Relaxed structures: MoSiC2

Biaxial strain was applied to MoSiC2 in the (0001) plane. Positive strain is tensile. Indices refer to the conventional cell of the ordered crystal (P3m1). The atoms and the rest of the lattice relaxed, so that the only stress is the imposed one.

MoSiC2 (P3m1), -1.5% biaxial strain in the (0001) plane, relaxed in r2SCAN (VASP):
{"group": "P3m1", "cell": {"a": 3.07, "c": 11.089}, "sites": [["C", "1a", 0, 0, 0.7769], ["C", "1b", "1/3", "2/3", 0.0023], ["C", "1b", "1/3", "2/3", 0.5085], ["C", "1c", "2/3", "1/3", 0.2298], ["Mo", "1b", "1/3", "2/3", 0.6883], ["Mo", "1c", "2/3", "1/3", 0.4215], ["Si", "1a", 0, 0, 0.9481], ["Si", "1b", "1/3", "2/3", 0.1767]]}

MoSiC2 (P3m1), -1.5% biaxial strain in the (0001) plane, relaxed in PBE (VASP):
{"group": "P3m1", "cell": {"a": 3.076, "c": 11.154}, "sites": [["C", "1a", 0, 0, 0.7771], ["C", "1b", "1/3", "2/3", 0.0027], ["C", "1b", "1/3", "2/3", 0.5085], ["C", "1c", "2/3", "1/3", 0.2305], ["Mo", "1b", "1/3", "2/3", 0.6878], ["Mo", "1c", "2/3", "1/3", 0.4207], ["Si", "1a", 0, 0, 0.9481], ["Si", "1b", "1/3", "2/3", 0.1767]]}

MoSiC2 (P3m1), -0.75% biaxial strain in the (0001) plane, relaxed in r2SCAN (VASP):
{"group": "P3m1", "cell": {"a": 3.094, "c": 11.039}, "sites": [["C", "1a", 0, 0, 0.7757], ["C", "1b", "1/3", "2/3", 0.0018], ["C", "1b", "1/3", "2/3", 0.5084], ["C", "1c", "2/3", "1/3", 0.2299], ["Mo", "1b", "1/3", "2/3", 0.6887], ["Mo", "1c", "2/3", "1/3", 0.4226], ["Si", "1a", 0, 0, 0.9478], ["Si", "1b", "1/3", "2/3", 0.1771]]}

MoSiC2 (P3m1), -0.75% biaxial strain in the (0001) plane, relaxed in PBE (VASP):
{"group": "P3m1", "cell": {"a": 3.099, "c": 11.103}, "sites": [["C", "1a", 0, 0, 0.7759], ["C", "1b", "1/3", "2/3", 0.0021], ["C", "1b", "1/3", "2/3", 0.5084], ["C", "1c", "2/3", "1/3", 0.2305], ["Mo", "1b", "1/3", "2/3", 0.6882], ["Mo", "1c", "2/3", "1/3", 0.4218], ["Si", "1a", 0, 0, 0.9478], ["Si", "1b", "1/3", "2/3", 0.1772]]}

MoSiC2 (P3m1), +0.75% biaxial strain in the (0001) plane, relaxed in r2SCAN (VASP):
{"group": "P3m1", "cell": {"a": 3.14, "c": 10.936}, "sites": [["C", "1a", 0, 0, 0.7733], ["C", "1b", "1/3", "2/3", 0.0009], ["C", "1b", "1/3", "2/3", 0.5083], ["C", "1c", "2/3", "1/3", 0.2303], ["Mo", "1b", "1/3", "2/3", 0.6895], ["Mo", "1c", "2/3", "1/3", 0.4248], ["Si", "1a", 0, 0, 0.9469], ["Si", "1b", "1/3", "2/3", 0.178]]}

MoSiC2 (P3m1), +0.75% biaxial strain in the (0001) plane, relaxed in PBE (VASP):
{"group": "P3m1", "cell": {"a": 3.146, "c": 10.998}, "sites": [["C", "1a", 0, 0, 0.7735], ["C", "1b", "1/3", "2/3", 0.0012], ["C", "1b", "1/3", "2/3", 0.5082], ["C", "1c", "2/3", "1/3", 0.2308], ["Mo", "1b", "1/3", "2/3", 0.6891], ["Mo", "1c", "2/3", "1/3", 0.424], ["Si", "1a", 0, 0, 0.9471], ["Si", "1b", "1/3", "2/3", 0.1781]]}

MoSiC2 (P3m1), +1.5% biaxial strain in the (0001) plane, relaxed in r2SCAN (VASP):
{"group": "P3m1", "cell": {"a": 3.164, "c": 10.885}, "sites": [["C", "1a", 0, 0, 0.7722], ["C", "1b", "1/3", "2/3", 0.0005], ["C", "1b", "1/3", "2/3", 0.5082], ["C", "1c", "2/3", "1/3", 0.2305], ["Mo", "1b", "1/3", "2/3", 0.6899], ["Mo", "1c", "2/3", "1/3", 0.426], ["Si", "1a", 0, 0, 0.9465], ["Si", "1b", "1/3", "2/3", 0.1784]]}

MoSiC2 (P3m1), +1.5% biaxial strain in the (0001) plane, relaxed in PBE (VASP):
{"group": "P3m1", "cell": {"a": 3.17, "c": 10.945}, "sites": [["C", "1a", 0, 0, 0.7723], ["C", "1b", "1/3", "2/3", 0.0007], ["C", "1b", "1/3", "2/3", 0.5081], ["C", "1c", "2/3", "1/3", 0.231], ["Mo", "1b", "1/3", "2/3", 0.6895], ["Mo", "1c", "2/3", "1/3", 0.4252], ["Si", "1a", 0, 0, 0.9467], ["Si", "1b", "1/3", "2/3", 0.1786]]}

MoSiC2 (P3m1), +1.5% biaxial strain in the (0001) plane, other dimensions held, relaxed in r2SCAN (VASP):
{"group": "P3m1", "cell": {"a": 3.164, "c": 10.988}, "sites": [["C", "1a", 0, 0, 0.7725], ["C", "1b", "1/3", "2/3", 0.0006], ["C", "1b", "1/3", "2/3", 0.5083], ["C", "1c", "2/3", "1/3", 0.2308], ["Mo", "1b", "1/3", "2/3", 0.6895], ["Mo", "1c", "2/3", "1/3", 0.4257], ["Si", "1a", 0, 0, 0.9465], ["Si", "1b", "1/3", "2/3", 0.1782]]}

MoSiC2 (P3m1), +1.5% biaxial strain in the (0001) plane, other dimensions held, relaxed in PBE (VASP):
{"group": "P3m1", "cell": {"a": 3.17, "c": 11.05}, "sites": [["C", "1a", 0, 0, 0.7726], ["C", "1b", "1/3", "2/3", 0.0009], ["C", "1b", "1/3", "2/3", 0.5082], ["C", "1c", "2/3", "1/3", 0.2313], ["Mo", "1b", "1/3", "2/3", 0.6891], ["Mo", "1c", "2/3", "1/3", 0.4249], ["Si", "1a", 0, 0, 0.9467], ["Si", "1b", "1/3", "2/3", 0.1783]]}
